Crystal record: Ag2Ge4O9 (Pca21)

This crystal was modelled from Li2Ge4O9 (Pca21) by replacing Li by Ag.

How was it computed?
The geometry is from HSE06 (our DFT code, 420 eV cutoff) under symmetry constraints. Values from r2SCAN (our DFT code) and the machine-learned potential SevenNet-0 follow a separate relaxation.

Computing times, on virtual CPUs of a shared AMD EPYC server
Method | k-points | One run
HSE06 (our DFT code) | 1×4×2 | 5.7 min on 6 CPUs
r2SCAN (our DFT code) | 1×4×2 | 2.1 min on 4 CPUs
r2SCAN (our DFT code, second run) | 1×4×2 | 95 s on 2 CPUs
TASK (VASP) | 1×4×2 | not given
HISS (our DFT code) | 1×4×2 | 2 min on 8 CPUs
SevenNet-0 | n/a | 1.5 s on 1 CPU
One run is the wall time to compute the 60-atom cell from scratch, at fixed geometry with those k-points, plus any analysis of its bands, orbitals and charges, which differs between methods. Semilocal runs correct the energies, forces and stresses of HISS (our DFT code) for a coarse k-mesh, and a single run's time leaves them out.

An atom moved by 1.1 Å as the cell relaxed, so its bonds may not be those that it was built with.

Where are the atoms?
Orthorhombic, Pca21 (No. 29), with a = 16.283 Å, b = 4.795 Å, c = 9.678 Å
Ag 4a (0.2896, 0.432, 0.048), 4a (0.4483, 0.475, 0.301)
O 4a (0.6599, 0.231, 0.407), 4a (0.0785, 0.301, 0.360), 4a (0.0705, 0.733, 0.173), 4a (0.1528, 0.285, 0.102), 4a (0.7305, 0.230, 0.175), 4a (0.2478, 0.307, 0.321), 4a (0.3755, 0.088, 0.144), 4a (0.8546, 0.152, 0.400), 4a (0.4930, 0.132, 0.489)
Ge 4a (0.1531, 0.516, 0.256), 4a (0.7935, 0.002, 0.267), 4a (0.0909, 0.012, 0.470), 4a (0.6003, 0.013, 0.054)

What is known of its stability?
At 0 K, PBEsol in our DFT code finds no imaginary vibration at the zone centre.

What does the calculation predict?
Band gap (eV): HSE06 gives 2.14, r2SCAN gives 1.16
Formation energy (eV/atom): HSE06 gives −1.293, r2SCAN gives −1.387, SevenNet-0 gives −1.289
Volume per atom (Å³): HSE06 gives 12.59, r2SCAN gives 12.30, SevenNet-0 gives 12.93
Bulk modulus (GPa): SevenNet-0 gives 40

In HSE06 the gap is nearly direct. PBEsol in our DFT code disagrees on the bulk modulus, giving 87 GPa. The hybrid HISS in our DFT code disagrees on the band gap, giving 3.10 eV.